Relaxed structures: InAlPAs

One point defect at a time was put into InAlPAs: Al-on-P antisite; As-on-P antisite; Al-on-As antisite. The perfect cell has 32 atoms. Its lattice was held, and the atoms relaxed.

InAlPAs (P-4m2), relaxed in r2SCAN+D3(BJ)-ATM+SOC (our DFT code):
{"group": "P-4m2", "cell": {"a": 4.075, "c": 11.524}, "sites": [["Al", "2f", 0.5, 0.5, 0.2418], ["As", "2g", 0, 0.5, 0.3599], ["In", "1a", 0, 0, 0], ["In", "1d", 0, 0, 0.5], ["P", "2g", 0, 0.5, 0.8681]]}

InAlPAs (P-4m2), relaxed in MS-B86bl (VASP):
{"group": "P-4m2", "cell": {"a": 4.112, "c": 11.648}, "sites": [["Al", "2e", 0, 0, 0.2417], ["As", "2g", 0, 0.5, 0.6397], ["In", "1b", 0.5, 0.5, 0], ["In", "1c", 0.5, 0.5, 0.5], ["P", "2g", 0, 0.5, 0.1318]]}

InAlPAs (P-4m2), relaxed in rev-vdW-DF2 (CP2K):
{"group": "P-4m2", "cell": {"a": 4.122, "c": 11.669}, "sites": [["Al", "2e", 0, 0, 0.241], ["As", "2g", 0, 0.5, 0.641], ["In", "1b", 0.5, 0.5, 0], ["In", "1c", 0.5, 0.5, 0.5], ["P", "2g", 0, 0.5, 0.132]]}

A neutral Al-on-P antisite in InAlPAs (P-4m2), 32-atom cell, relaxed in r2SCAN (our DFT code):
32
Lattice="8.1745 0 0 0 -8.1745 0 -4.0872 -4.0872 -11.5842" pbc="T T T"
P 0 -10.218 -10.071
P 0 -6.131 -10.066
P 4.087 -6.131 -10.116
Al 4.087 -10.218 -9.952
Al 0 -8.165 -8.805
Al 0 -4.097 -8.805
Al 4.087 -8 -8.675
Al 4.087 -4.261 -8.675
As -2.009 -8.128 -7.393
As 2.009 -8.128 -7.393
As -2.009 -4.134 -7.393
As 2.009 -4.134 -7.393
In -2.034 -10.218 -5.827
In 2.034 -10.218 -5.827
In -1.987 -6.131 -5.71
In 1.987 -6.131 -5.71
As 4.087 -6.131 -4.178
As 0 -2.044 -4.195
As 4.087 -2.044 -4.243
As 0 -6.131 -4.055
Al 4.087 -8.2 -2.853
Al 4.087 -4.062 -2.853
Al 0 -8.21 -2.779
Al 0 -4.052 -2.779
P 2.071 -8.201 -1.565
P 6.104 -8.201 -1.565
P 2.071 -4.061 -1.565
P 6.104 -4.061 -1.565
In 2.058 -6.131 -0.067
In 6.116 -6.131 -0.067
In 2.071 -2.044 -0.021
In 6.104 -2.044 -0.021

A neutral Al-on-P antisite in InAlPAs (P-4m2), 32-atom cell, relaxed in PBEsol (our DFT code):
32
Lattice="8.1615 0 0 0 -8.1615 0 -4.0808 -4.0808 -11.5222" pbc="T T T"
P 4.081 -6.121 -10.084
P 0 -10.202 -10.028
P 0 -6.121 -10.015
Al 4.081 -10.202 -9.879
Al 0 -8.155 -8.767
Al 0 -4.087 -8.767
Al 4.081 -7.974 -8.633
Al 4.081 -4.268 -8.633
As -2.005 -8.11 -7.354
As 2.005 -8.11 -7.354
As -2.005 -4.132 -7.354
As 2.005 -4.132 -7.354
In -2.034 -10.202 -5.803
In 2.034 -10.202 -5.803
In -1.975 -6.121 -5.674
In 1.975 -6.121 -5.674
As 4.081 -6.121 -4.161
As 0 -2.04 -4.181
As 4.081 -2.04 -4.224
As 0 -6.121 -4.018
Al 0 -8.204 -2.755
Al 4.081 -8.186 -2.836
Al 4.081 -4.057 -2.836
Al 0 -4.039 -2.755
P 2.068 -8.185 -1.55
P 6.093 -8.185 -1.55
P 2.068 -4.057 -1.55
P 6.093 -4.057 -1.55
In 2.048 -6.121 -0.061
In 6.114 -6.121 -0.061
In 2.074 -2.04 -0.025
In 6.088 -2.04 -0.025

A neutral Al-on-P antisite in InAlPAs (P-4m2), 32-atom cell, relaxed in r2SCAN+D3(BJ)-ATM+SOC (our DFT code):
32
Lattice="8.1496 0 0 0 -8.1496 0 -4.0748 -4.0748 -11.5238" pbc="T T T"
P 4.075 -6.112 -10.066
P 0 -10.187 -10.02
P 0 -6.112 -10.013
Al 4.075 -10.187 -9.897
Al 0 -8.141 -8.761
Al 0 -4.083 -8.761
Al 4.075 -7.975 -8.63
Al 4.075 -4.249 -8.63
As -2.002 -8.103 -7.355
As 2.002 -8.103 -7.355
As -2.002 -4.121 -7.355
As 2.002 -4.121 -7.355
In -2.028 -10.187 -5.797
In 2.028 -10.187 -5.797
In -1.979 -6.112 -5.68
In 1.979 -6.112 -5.68
As 4.075 -6.112 -4.158
As 0 -2.037 -4.172
As 4.075 -2.037 -4.22
As 0 -6.112 -4.031
Al 0 -8.185 -2.762
Al 4.075 -8.174 -2.838
Al 4.075 -4.05 -2.838
Al 0 -4.039 -2.762
P 2.065 -8.174 -1.556
P 6.085 -8.174 -1.556
P 2.065 -4.05 -1.556
P 6.085 -4.05 -1.556
In 2.049 -6.112 -0.064
In 6.1 -6.112 -0.064
In 2.065 -2.037 -0.022
In 6.085 -2.037 -0.022

A neutral Al-on-P antisite in InAlPAs (P-4m2), 32-atom cell, relaxed in MS-B86bl (VASP):
32
Lattice="8.2248 0 0 0 -8.2248 0 -4.1124 -4.1124 -11.648" pbc="T T T"
P 4.112 -6.169 -10.175
P 0 -10.281 -10.127
P 0 -6.169 -10.126
Al 4.112 -10.281 -9.987
Al 0 -8.214 -8.858
Al 0 -4.123 -8.858
Al 4.112 -8.044 -8.728
Al 4.112 -4.293 -8.728
As -2.022 -8.176 -7.432
As 2.022 -8.176 -7.432
As -2.022 -4.161 -7.432
As 2.022 -4.161 -7.432
In -2.049 -10.281 -5.86
In 2.049 -10.281 -5.86
In -1.99 -6.169 -5.742
In 1.99 -6.169 -5.742
As 4.112 -2.056 -4.269
As 4.112 -6.169 -4.213
As 0 -2.056 -4.223
As 0 -6.169 -4.076
Al 4.112 -8.247 -2.868
Al 4.112 -4.09 -2.868
Al 0 -8.261 -2.789
Al 0 -4.076 -2.789
P 2.084 -8.249 -1.572
P 6.141 -8.249 -1.572
P 2.084 -4.088 -1.572
P 6.141 -4.088 -1.572
In 2.068 -6.169 -0.061
In 6.156 -6.169 -0.061
In 2.083 -2.056 -0.025
In 6.142 -2.056 -0.025

A neutral Al-on-P antisite in InAlPAs (P-4m2), 32-atom cell, relaxed in rev-vdW-DF2 (CP2K):
32
Lattice="8.2434 0 0 0 -8.2434 0 -4.1217 -4.1217 -11.6694" pbc="T T T"
P 4.122 -6.183 -10.195
P 0 -10.304 -10.149
P 0 -6.183 -10.135
Al 4.122 -10.304 -10.002
Al 0 -8.237 -8.881
Al 0 -4.128 -8.881
Al 4.122 -8.068 -8.761
Al 4.122 -4.297 -8.761
As -2.029 -8.193 -7.462
As 2.029 -8.193 -7.462
As -2.029 -4.172 -7.462
As 2.029 -4.172 -7.462
In -2.055 -10.304 -5.873
In 2.055 -10.304 -5.873
In -2 -6.183 -5.749
In 2 -6.183 -5.749
As 4.122 -2.061 -4.261
As 4.122 -6.183 -4.199
As 0 -2.061 -4.221
As 0 -6.183 -4.067
Al 4.122 -8.268 -2.863
Al 4.122 -4.097 -2.863
Al 0 -8.284 -2.789
Al 0 -4.081 -2.789
P 2.087 -8.268 -1.576
P 6.156 -8.268 -1.576
P 2.087 -4.097 -1.576
P 6.156 -4.097 -1.576
In 2.06 -6.183 -0.059
In 6.184 -6.183 -0.059
In 2.092 -2.061 -0.021
In 6.151 -2.061 -0.021

A neutral As-on-P antisite in InAlPAs (P-4m2), 32-atom cell, relaxed in r2SCAN (our DFT code):
32
Lattice="8.1745 0 0 0 -8.1745 0 -4.0872 -4.0872 -11.5842" pbc="T T T"
P 0 -10.218 -10.056
As 4.087 -10.218 -10.052
P 0 -6.131 -10.055
P 4.087 -6.131 -10.062
Al 0 -8.172 -8.784
Al 0 -4.089 -8.784
Al 4.087 -8.125 -8.745
Al 4.087 -4.136 -8.745
As -2.033 -8.163 -7.402
As 2.033 -8.163 -7.402
As -2.033 -4.099 -7.402
As 2.033 -4.099 -7.402
In -2.04 -10.218 -5.8
In 2.04 -10.218 -5.8
In -2.031 -6.131 -5.771
In 2.031 -6.131 -5.771
As 4.087 -6.131 -4.168
As 0 -2.044 -4.174
As 4.087 -2.044 -4.192
As 0 -6.131 -4.143
Al 0 -8.182 -2.798
Al 4.087 -8.185 -2.818
Al 0 -4.08 -2.798
Al 4.087 -4.077 -2.818
P 2.052 -8.186 -1.54
P 6.123 -8.186 -1.54
P 2.052 -4.076 -1.54
P 6.123 -4.076 -1.54
In 2.08 -6.131 -0.037
In 6.095 -6.131 -0.037
In 2.049 -2.044 0
In 6.125 -2.044 0

A neutral As-on-P antisite in InAlPAs (P-4m2), 32-atom cell, relaxed in PBEsol (our DFT code):
32
Lattice="8.1615 0 0 0 -8.1615 0 -4.0808 -4.0808 -11.5222" pbc="T T T"
P 0 -10.202 -10.008
As 4.081 -10.202 -10.001
P 0 -6.121 -10.006
P 4.081 -6.121 -10.016
Al 0 -8.16 -8.743
Al 4.081 -8.109 -8.701
Al 0 -4.083 -8.743
Al 4.081 -4.133 -8.701
As -2.029 -8.149 -7.361
As 2.029 -8.149 -7.361
As -2.029 -4.094 -7.361
As 2.029 -4.094 -7.361
In -2.037 -10.202 -5.77
In 2.037 -10.202 -5.77
In -2.026 -6.121 -5.738
In 2.026 -6.121 -5.738
As 0 -2.04 -4.154
As 4.081 -2.04 -4.173
As 0 -6.121 -4.119
As 4.081 -6.121 -4.147
Al 0 -8.17 -2.777
Al 4.081 -8.173 -2.8
Al 0 -4.072 -2.777
Al 4.081 -4.07 -2.8
P 2.049 -8.174 -1.528
P 6.112 -8.174 -1.528
P 2.049 -4.068 -1.528
P 6.112 -4.068 -1.528
In 2.077 -6.121 -0.038
In 6.084 -6.121 -0.038
In 2.047 -2.04 0
In 6.115 -2.04 0

A neutral As-on-P antisite in InAlPAs (P-4m2), 32-atom cell, relaxed in r2SCAN+D3(BJ)-ATM+SOC (our DFT code):
32
Lattice="8.1496 0 0 0 -8.1496 0 -4.0748 -4.0748 -11.5238" pbc="T T T"
P 0 -10.187 -10.003
As 4.075 -10.187 -9.999
P 0 -6.112 -10.003
P 4.075 -6.112 -10.01
Al 0 -8.147 -8.739
Al 4.075 -8.101 -8.7
Al 0 -4.077 -8.739
Al 4.075 -4.123 -8.7
As -2.027 -8.138 -7.364
As 2.027 -8.138 -7.364
As -2.027 -4.087 -7.364
As 2.027 -4.087 -7.364
In -2.033 -10.187 -5.77
In 2.033 -10.187 -5.77
In -2.024 -6.112 -5.741
In 2.024 -6.112 -5.741
As 0 -2.037 -4.151
As 4.075 -2.037 -4.17
As 0 -6.112 -4.121
As 4.075 -6.112 -4.146
Al 0 -8.157 -2.782
Al 4.075 -8.16 -2.803
Al 0 -4.067 -2.782
Al 4.075 -4.064 -2.803
P 2.046 -8.162 -1.533
P 6.104 -8.162 -1.533
P 2.046 -4.063 -1.533
P 6.104 -4.063 -1.533
In 2.074 -6.112 -0.037
In 6.076 -6.112 -0.037
In 2.043 -2.037 0
In 6.107 -2.037 0

A neutral As-on-P antisite in InAlPAs (P-4m2), 32-atom cell, relaxed in MS-B86bl (VASP):
32
Lattice="8.2248 0 0 0 -8.2248 0 -4.1124 -4.1124 -11.648" pbc="T T T"
P 0 -10.281 -10.115
As 4.112 -10.281 -10.11
P 0 -6.169 -10.112
P 4.112 -6.169 -10.119
Al 0 -8.223 -8.836
Al 4.112 -8.172 -8.793
Al 4.112 -4.166 -8.793
Al 0 -4.114 -8.836
As -2.045 -8.212 -7.439
As 2.045 -8.212 -7.439
As -2.045 -4.125 -7.439
As 2.045 -4.125 -7.439
In -2.054 -10.281 -5.832
In 2.054 -10.281 -5.832
In -2.045 -6.169 -5.801
In 2.045 -6.169 -5.801
As 0 -6.169 -4.171
As 4.112 -6.169 -4.193
As 0 -2.056 -4.202
As 4.112 -2.056 -4.218
Al 0 -8.233 -2.811
Al 4.112 -8.236 -2.83
Al 0 -4.105 -2.811
Al 4.112 -4.101 -2.83
P 2.064 -8.237 -1.548
P 6.16 -8.237 -1.548
P 2.064 -4.1 -1.548
P 6.16 -4.1 -1.548
In 2.09 -6.169 -0.038
In 6.134 -6.169 -0.038
In 2.062 -2.056 0
In 6.163 -2.056 0

A neutral As-on-P antisite in InAlPAs (P-4m2), 32-atom cell, relaxed in rev-vdW-DF2 (CP2K):
32
Lattice="8.2434 0 0 0 -8.2434 0 -4.1217 -4.1217 -11.6694" pbc="T T T"
P 0 -10.304 -10.129
As 4.122 -10.304 -10.124
P 0 -6.183 -10.127
P 4.122 -6.183 -10.137
Al 0 -8.241 -8.859
Al 0 -4.124 -8.859
Al 4.122 -8.187 -8.816
Al 4.122 -4.178 -8.816
As -2.049 -8.23 -7.466
As 2.049 -8.23 -7.466
As -2.049 -4.136 -7.466
As 2.049 -4.136 -7.466
In -2.057 -10.304 -5.844
In 2.057 -10.304 -5.844
In -2.047 -6.183 -5.81
In 2.047 -6.183 -5.81
As 0 -6.183 -4.16
As 4.122 -6.183 -4.187
As 0 -2.061 -4.195
As 4.122 -2.061 -4.215
Al 0 -8.252 -2.808
Al 4.122 -8.256 -2.831
Al 0 -4.113 -2.808
Al 4.122 -4.109 -2.831
P 2.07 -8.256 -1.555
P 6.173 -8.256 -1.555
P 2.07 -4.109 -1.555
P 6.173 -4.109 -1.555
In 2.1 -6.183 -0.04
In 6.143 -6.183 -0.04
In 2.068 -2.061 0
In 6.175 -2.061 0

A neutral Al-on-As antisite in InAlPAs (P-4m2), 32-atom cell, relaxed in r2SCAN (our DFT code):
32
Lattice="8.1745 0 0 0 -8.1745 0 -4.0872 -4.0872 -11.5842" pbc="T T T"
In -2.044 -10.206 -11.559
In -2.044 -6.143 -11.559
P 0.033 -10.19 -10.08
P 4.054 -10.19 -10.08
P 0.033 -6.159 -10.08
P 4.054 -6.159 -10.08
Al 0.089 -4.087 -8.877
Al 3.998 -4.087 -8.877
Al 0.013 -8.174 -8.778
Al 4.074 -8.174 -8.778
Al -2.044 -4.087 -7.48
As -2.044 -8.174 -7.399
As 2.044 -8.174 -7.41
As 2.044 -4.087 -7.385
In 2.044 -10.203 -5.786
In 2.044 -6.146 -5.786
In 6.131 -6.109 -5.718
In 6.131 -2.066 -5.718
As 0.026 -6.155 -4.138
As 4.061 -6.155 -4.138
As 0.026 -2.019 -4.138
As 4.061 -2.019 -4.138
Al 0.021 -8.174 -2.75
Al 4.066 -8.174 -2.75
Al 0.029 -4.087 -2.816
Al 4.058 -4.087 -2.816
P 6.131 -4.087 -1.616
P 2.044 -8.174 -1.463
P 6.131 -8.174 -1.52
P 2.044 -4.087 -1.511
In 6.131 -6.087 -0.06
In 6.131 -2.087 -0.06

A neutral Al-on-As antisite in InAlPAs (P-4m2), 32-atom cell, relaxed in PBEsol (our DFT code):
32
Lattice="8.1615 0 0 0 -8.1615 0 -4.0808 -4.0808 -11.5222" pbc="T T T"
In -2.04 -10.19 -11.492
In -2.04 -6.133 -11.492
P 0.034 -10.174 -10.029
P 4.046 -10.174 -10.029
P 0.034 -6.149 -10.029
P 4.046 -6.149 -10.029
Al 0.093 -4.081 -8.83
Al 3.987 -4.081 -8.83
Al 0.011 -8.162 -8.734
Al 4.07 -8.162 -8.734
As -2.04 -8.162 -7.357
As 2.04 -8.162 -7.371
Al -2.04 -4.081 -7.446
As 2.04 -4.081 -7.336
In 2.04 -10.182 -5.753
In 2.04 -6.141 -5.753
In 6.121 -6.099 -5.696
In 6.121 -2.062 -5.696
As 0.024 -6.147 -4.12
As 4.057 -6.147 -4.12
As 0.024 -2.014 -4.12
As 4.057 -2.014 -4.12
Al 0.033 -4.081 -2.801
Al 4.048 -4.081 -2.801
Al 0.022 -8.162 -2.728
Al 4.059 -8.162 -2.728
P 6.121 -4.081 -1.612
P 6.121 -8.162 -1.505
P 2.04 -4.081 -1.495
P 2.04 -8.162 -1.446
In 6.121 -6.074 -0.062
In 6.121 -2.088 -0.062

A neutral Al-on-As antisite in InAlPAs (P-4m2), 32-atom cell, relaxed in r2SCAN+D3(BJ)-ATM+SOC (our DFT code):
32
Lattice="8.1496 0 0 0 -8.1496 0 -4.0748 -4.0748 -11.5238" pbc="T T T"
In -2.037 -10.174 -11.498
In -2.037 -6.125 -11.498
P 0.033 -10.158 -10.028
P 4.042 -10.158 -10.028
P 0.033 -6.141 -10.028
P 4.042 -6.141 -10.028
Al 0.087 -4.075 -8.831
Al 3.988 -4.075 -8.831
Al 0.012 -8.15 -8.731
Al 4.063 -8.15 -8.731
As -2.037 -8.15 -7.359
As 2.037 -8.15 -7.372
Al -2.037 -4.075 -7.44
As 2.037 -4.075 -7.348
In 2.037 -10.172 -5.757
In 2.037 -6.127 -5.757
In 6.112 -6.089 -5.69
In 6.112 -2.061 -5.69
As 0.026 -6.137 -4.116
As 4.049 -6.137 -4.116
As 0.026 -2.012 -4.116
As 4.049 -2.012 -4.116
Al 0.03 -4.075 -2.802
Al 4.045 -4.075 -2.802
Al 0.021 -8.15 -2.734
Al 4.054 -8.15 -2.734
P 6.112 -4.075 -1.61
P 2.037 -8.15 -1.454
P 6.112 -8.15 -1.511
P 2.037 -4.075 -1.504
In 6.112 -6.068 -0.06
In 6.112 -2.082 -0.06

A neutral Al-on-As antisite in InAlPAs (P-4m2), 32-atom cell, relaxed in MS-B86bl (VASP):
32
Lattice="8.2248 0 0 0 -8.2248 0 -4.1124 -4.1124 -11.648" pbc="T T T"
In -2.056 -10.27 -11.623
In -2.056 -6.18 -11.623
P 0.032 -10.253 -10.137
P 4.08 -10.253 -10.137
P 0.032 -6.197 -10.137
P 4.08 -6.197 -10.137
Al 0.084 -4.112 -8.929
Al 4.028 -4.112 -8.929
Al 0.011 -8.225 -8.828
Al 4.101 -8.225 -8.828
Al -2.056 -4.112 -7.528
As -2.056 -8.225 -7.431
As 2.056 -8.225 -7.448
As 2.056 -4.112 -7.43
In 2.056 -10.269 -5.823
In 2.056 -6.18 -5.823
In 6.169 -6.139 -5.744
In 6.169 -2.086 -5.744
As 0.029 -6.192 -4.165
As 4.083 -6.192 -4.165
As 0.029 -2.033 -4.165
As 4.083 -2.033 -4.165
Al 0.021 -8.225 -2.763
Al 4.092 -8.225 -2.763
Al 0.029 -4.112 -2.828
Al 4.083 -4.112 -2.828
P 6.169 -4.112 -1.621
P 2.056 -8.225 -1.471
P 6.169 -8.225 -1.525
P 2.056 -4.112 -1.518
In 6.169 -6.123 -0.056
In 6.169 -2.101 -0.056

A neutral Al-on-As antisite in InAlPAs (P-4m2), 32-atom cell, relaxed in rev-vdW-DF2 (CP2K):
32
Lattice="8.2434 0 0 0 -8.2434 0 -4.1217 -4.1217 -11.6694" pbc="T T T"
In -2.061 -10.293 -11.643
In -2.061 -6.194 -11.643
P 0.033 -10.279 -10.15
P 4.088 -10.279 -10.15
P 0.033 -6.208 -10.15
P 4.088 -6.208 -10.15
Al 0.011 -8.243 -8.852
Al 4.111 -8.243 -8.852
Al 0.083 -4.122 -8.942
Al 4.039 -4.122 -8.942
Al -2.061 -4.122 -7.561
As -2.061 -8.243 -7.461
As 2.061 -8.243 -7.476
As 2.061 -4.122 -7.448
In 2.061 -10.288 -5.827
In 2.061 -6.199 -5.827
In 6.183 -6.141 -5.771
In 6.183 -2.103 -5.771
As 0.023 -6.207 -4.159
As 4.099 -6.207 -4.159
As 0.023 -2.037 -4.159
As 4.099 -2.037 -4.159
Al 0.02 -8.243 -2.76
Al 4.101 -8.243 -2.76
Al 0.032 -4.122 -2.828
Al 4.09 -4.122 -2.828
P 6.183 -4.122 -1.632
P 2.061 -8.243 -1.476
P 6.183 -8.243 -1.53
P 2.061 -4.122 -1.521
In 6.183 -6.137 -0.06
In 6.183 -2.106 -0.06
